Relaxed structures: TaTiCo2

The Ta and Ti atoms of TaTiCo2 were arranged in different patterns on the sites that they share. All patterns used one cell of 12 atoms with 6 of these sites, and the atoms and the lattice relaxed.

TaTiCo2 (Pmmm), Pmmm order, spin-polarized, relaxed in r2SCAN (VASP):
{"group": "Pmmm", "cell": {"a": 3.038, "b": 4.297, "c": 12.83}, "sites": [["Co", "1b", 0.5, 0, 0], ["Co", "1h", 0.5, 0.5, 0.5], ["Co", "2s", 0.5, 0, 0.3369], ["Co", "2t", 0.5, 0.5, 0.1707], ["Ta", "1e", 0, 0.5, 0], ["Ta", "2q", 0, 0, 0.1699], ["Ti", "1c", 0, 0, 0.5], ["Ti", "2r", 0, 0.5, 0.3374]]}

TaTiCo2 (Pmmm), Pmmm order, spin-polarized, relaxed in PBEsol (VASP) (doubtful):
{"group": "Pmmm", "cell": {"a": 2.909, "b": 4.259, "c": 12.859}, "sites": [["Co", "1b", 0.5, 0, 0], ["Co", "1h", 0.5, 0.5, 0.5], ["Co", "2s", 0.5, 0, 0.3382], ["Co", "2t", 0.5, 0.5, 0.1826], ["Ta", "1e", 0, 0.5, 0], ["Ta", "2q", 0, 0, 0.1688], ["Ti", "1c", 0, 0, 0.5], ["Ti", "2r", 0, 0.5, 0.3396]]}

TaTiCo2 (Pmmm), Pmmm order, spin-polarized, relaxed in SOGGA (VASP) (doubtful):
{"group": "Pmmm", "cell": {"a": 2.985, "b": 4.227, "c": 12.619}, "sites": [["Co", "1b", 0.5, 0, 0], ["Co", "1h", 0.5, 0.5, 0.5], ["Co", "2s", 0.5, 0, 0.3388], ["Co", "2t", 0.5, 0.5, 0.1724], ["Ta", "1e", 0, 0.5, 0], ["Ta", "2q", 0, 0, 0.1718], ["Ti", "1c", 0, 0, 0.5], ["Ti", "2r", 0, 0.5, 0.3393]]}

TaTiCo2 (Pmmm), P4/mmm order, relaxed in r2SCAN (VASP):
{"group": "Pmmm", "cell": {"a": 2.834, "b": 4.361, "c": 4.363}, "sites": [["Co", "1d", 0.5, 0, 0.5], ["Co", "1f", 0.5, 0.5, 0], ["Ta", "1a", 0, 0, 0], ["Ti", "1g", 0, 0.5, 0.5]]}

TaTiCo2 (Pmmm), P4/mmm order, relaxed in PBEsol (VASP):
{"group": "Pmmm", "cell": {"a": 2.875, "b": 4.288, "c": 4.291}, "sites": [["Co", "1d", 0.5, 0, 0.5], ["Co", "1f", 0.5, 0.5, 0], ["Ta", "1a", 0, 0, 0], ["Ti", "1g", 0, 0.5, 0.5]]}

TaTiCo2 (Pmmm), P4/mmm order, relaxed in SOGGA (VASP):
{"group": "Pmmm", "cell": {"a": 2.875, "b": 4.278, "c": 4.28}, "sites": [["Co", "1d", 0.5, 0, 0.5], ["Co", "1f", 0.5, 0.5, 0], ["Ta", "1a", 0, 0, 0], ["Ti", "1g", 0, 0.5, 0.5]]}
